Hexagonal MoMnCdAl9 from first principles

MoMnCdAl9 was derived from MoCoCdAl9 (P-6m2; itself made from CaCo2Al9 by substitution) by replacing Co by Mn.

Method
Structure relaxed by PBE in the program GPAW. Also run on that structure: LAK (VASP). Relaxed separately: the machine-learned potential PET-OMat-S.

Computing times, on virtual CPUs of a shared server
Method | k-points | One run
PBE (GPAW) | 4×4×10 | 2 min on 6 CPUs
LAK (VASP) | 4×4×10 | not given
PET-OMat-S | n/a | under 1 s on 1 CPU
One run is the wall time to compute the 12-atom cell from scratch, at fixed geometry with those k-points, plus any analysis of its bands, orbitals and charges, which differs between methods.

A machine-learned potential finds that this structure, once disturbed, distorts and gains at least 52 meV per atom. The density of states is a broadened average over interpolated bands, and can be 20% or more from the value at the Fermi level itself. The formation energy's elemental references include antiferromagnetic fcc Mn. The spins were started parallel, and another order may lie lower. The k-mesh alone can make changes of about 3% in the density of states, so its trend here is hardly resolved.

Structure
The crystal is hexagonal, P-6m2 (No. 187), with a = 8.773 Å, c = 2.982 Å. Its sites are Al 3j (0.5031, 0.0062, 0), 3k (0.1815, 0.3630, 1/2), 3k (0.3805, 0.1903, 1/2); Mn 1e (2/3, 1/3, 0); Mo 1c (1/3, 2/3, 0); Cd 1a (0, 0, 0).

Properties
Formation energy (eV/atom): PBE gives −0.043, PET-OMat-S gives −0.037
Spin moment per atom (μB): PBE gives 0.09, LAK gives 0.22
Volume per atom (Å³): PBE gives 16.56, PET-OMat-S gives 16.77
Bulk modulus (GPa): PET-OMat-S gives 73
Density of states within 0.4 eV of E_F (states/eV per atom): PBE gives 0.49, LAK gives 0.41

It has no band gap in PBE.

Stability
At 0 K, PET-OMat-S finds it unstable, with imaginary vibration at the zone centre (down to 69i cm⁻¹).